Computed properties of TiNi2Si2 (P4/nmm)

The starting structure is a calculated one from the Alexandria database (agm003398777).

r2SCAN: meta-GGA DFT (VASP), gave the structure
PBEsol: plane-wave DFT (VASP), relaxed for itself
MACE-MPA-0: machine-learned potential, relaxed for itself
vdW-DF3-opt1: plane-wave DFT (Quantum ESPRESSO), at the r2SCAN geometry

Computing times, on virtual CPUs of a shared Intel Xeon server
Method | k-points | One run
r2SCAN (VASP) | 8×8×3 | not given
r2SCAN (GPAW) | 8×8×3 | 6.5 min on 8 CPUs
PBEsol (VASP) | 8×8×3 | not given
vdW-DF3-opt1 (Quantum ESPRESSO) | 8×8×3 | not given
MACE-MPA-0 | n/a | under 1 s on 1 CPU
One run is the wall time to compute the 10-atom cell from scratch, at fixed geometry with those k-points, plus any analysis of its bands, orbitals and charges, which differs between methods.

The properties listed below are for a state with no moment on Ni. vdW-DF3-opt1 is a nonlocal van der Waals functional of the third generation, whose exchange and kernel were fitted together to molecular dimers. The density of states is a broadened average over interpolated bands, and can be 20% or more from the value at the Fermi level itself.

Property | r2SCAN | PBEsol | MACE-MPA-0 | vdW-DF3-opt1
Formation energy (eV/atom) | −0.647 | −0.699 | −0.624 | n/a
Volume per atom (Å³) | 12.73 | 12.64 | 13.29 | n/a
Bulk modulus (GPa) | n/a | n/a | 154 | n/a
Density of states at E_F (states/eV per atom) | 0.51 | 0.59 | n/a | 0.59
Highest phonon at Γ (cm⁻¹) | n/a | 480 | 411 | n/a

It has no band gap in r2SCAN, and the states at the Fermi level are mainly Ni d and Ti d.

At 0 K, PBEsol finds no imaginary vibration at the zone centre.

The crystal is tetragonal (P4/nmm). Its primitive cell in extended XYZ format, in Å:
10
Lattice="3.5787 0 0 0 3.5787 0 0 0 9.9422" pbc="T T T"
Si 0 0 4.971
Si 1.789 1.789 4.971
Si 1.789 0 8.554
Si 0 1.789 1.388
Ti 1.789 0 2.312
Ti 0 1.789 7.631
Ni 0 0 0
Ni 1.789 1.789 0
Ni 1.789 0 6.369
Ni 0 1.789 3.573